Relaxed structures: InP

A uniaxial stress strained InP along [111]. Positive strain is tensile. The atoms and the rest of the lattice relaxed, so that the only stress is the imposed one.

InP (F-43m), -2% uniaxial strain along [111], relaxed in PBEsol (Quantum ESPRESSO):
{"group": "R3m", "cell": {"a": 4.173, "c": 9.97}, "sites": [["In", "3a", 0, 0, 0.0015], ["P", "3a", 0, 0, 0.7485]]}

InP (F-43m), -2% uniaxial strain along [111], relaxed in LAK (VASP):
{"group": "R3m", "cell": {"a": 4.245, "c": 10.144}, "sites": [["In", "3a", 0, 0, 0.9987], ["P", "3a", 0, 0, 0.2513]]}

InP (F-43m), -2% uniaxial strain along [111], relaxed in LDA (SIESTA):
{"group": "R3m", "cell": {"a": 4.158, "c": 9.932}, "sites": [["In", "3a", 0, 0, 0.0015], ["P", "3a", 0, 0, 0.7485]]}

InP (F-43m), -1% uniaxial strain along [111], relaxed in LAK (VASP):
{"group": "R3m", "cell": {"a": 4.235, "c": 10.247}, "sites": [["In", "3a", 0, 0, 0.9994], ["P", "3a", 0, 0, 0.2506]]}

InP (F-43m), +1% uniaxial strain along [111], relaxed in PBEsol (Quantum ESPRESSO):
{"group": "R3m", "cell": {"a": 4.144, "c": 10.275}, "sites": [["In", "3a", 0, 0, 0.0007], ["P", "3a", 0, 0, 0.2493]]}

InP (F-43m), +1% uniaxial strain along [111], relaxed in LAK (VASP):
{"group": "R3m", "cell": {"a": 4.218, "c": 10.454}, "sites": [["In", "3a", 0, 0, 0.9994], ["P", "3a", 0, 0, 0.7506]]}

InP (F-43m), +1% uniaxial strain along [111], relaxed in LDA (SIESTA):
{"group": "R3m", "cell": {"a": 4.128, "c": 10.236}, "sites": [["In", "3a", 0, 0, 0.0007], ["P", "3a", 0, 0, 0.2493]]}

InP (F-43m), +2% uniaxial strain along [111], relaxed in PBEsol (Quantum ESPRESSO):
{"group": "R3m", "cell": {"a": 4.135, "c": 10.377}, "sites": [["In", "3a", 0, 0, 0.9987], ["P", "3a", 0, 0, 0.7513]]}

InP (F-43m), +2% uniaxial strain along [111], relaxed in LDA (GPAW):
{"group": "R3m", "cell": {"a": 4.093, "c": 10.275}, "sites": [["In", "3a", 0, 0, 0.0013], ["P", "3a", 0, 0, 0.2487]]}

InP (F-43m), +2% uniaxial strain along [111], relaxed in LAK (VASP):
{"group": "R3m", "cell": {"a": 4.209, "c": 10.558}, "sites": [["In", "3a", 0, 0, 0.0013], ["P", "3a", 0, 0, 0.2487]]}

InP (F-43m), +2% uniaxial strain along [111], other dimensions held, relaxed in PBEsol (Quantum ESPRESSO):
{"group": "R3m", "cell": {"a": 4.153, "c": 10.377}, "sites": [["In", "3a", 0, 0, 0.999], ["P", "3a", 0, 0, 0.751]]}

InP (F-43m), +2% uniaxial strain along [111], other dimensions held, relaxed in LAK (VASP):
{"group": "R3m", "cell": {"a": 4.226, "c": 10.558}, "sites": [["In", "3a", 0, 0, 0.9989], ["P", "3a", 0, 0, 0.7511]]}

InP (F-43m), +2% uniaxial strain along [111], other dimensions held, relaxed in LDA (SIESTA):
{"group": "R3m", "cell": {"a": 4.138, "c": 10.338}, "sites": [["In", "3a", 0, 0, 0.999], ["P", "3a", 0, 0, 0.751]]}
